Crystal record: CsK3Pt2C4 (P3m1)

CsK3Pt2C4 was built from Cs2PtC2 (P-3m1) by replacing 75% of the Cs by K in an ordered pattern. Its cell repeats the parent's along one axis only, so it is a superlattice, whose gap and energy can be far from those of a well-mixed alloy.

The geometry is from PBE (420 eV cutoff) under symmetry constraints. Single-point runs followed with r2SCAN.

Computing times, on virtual CPUs of a shared Intel Xeon (Granite Rapids) server
Method | k-points | One run
PBE | 5×5×2 | 41 s on 1 CPU
r2SCAN | 5×5×2 | 59 s on 1 CPU
One run is the wall time to compute the 10-atom cell from scratch, at fixed geometry with those k-points, plus any analysis of its bands, orbitals and charges, which differs between methods.

Spin-orbit coupling is left out of the properties listed below, though the crystal holds Pt. The formation energy's elemental references include diamond-cubic C.

data_CsK3Pt2C4
_symmetry_space_group_name_H-M 'P3m1'
_symmetry_Int_Tables_number 156
_cell_length_a 5.372
_cell_length_b 5.372
_cell_length_c 10.488
_cell_angle_alpha 90
_cell_angle_beta 90
_cell_angle_gamma 120
loop_
_atom_site_label
_atom_site_fract_x
_atom_site_fract_y
_atom_site_fract_z
C1 0 0 0.1905
C2 0 0 0.691
C3 0 0 0.3117
C4 0 0 0.8125
K1 0.3333 0.6667 0.1295
K2 0.3333 0.6667 0.6366
Cs1 0.6667 0.3333 0.3592
K3 0.6667 0.3333 0.8654
Pt1 0 0 0.0011
Pt2 0 0 0.5026

Property | PBE | r2SCAN
Band gap (eV) | 1.04 | 1.17
Formation energy (eV/atom) | −0.128 | n/a
Volume per atom (Å³) | 26.21 | n/a
Bulk modulus (GPa) | 37 | n/a
Harmonic-mean electron mass (m_e) | 0.308 | 0.312
Shear modulus (GPa) | 16 | n/a

In PBE the gap is nearly direct in this ordered cell; the valence edge is mainly Pt d and C p; the conduction edge is mainly K s and C p.

At 0 K, PBE finds no imaginary vibration at the zone centre.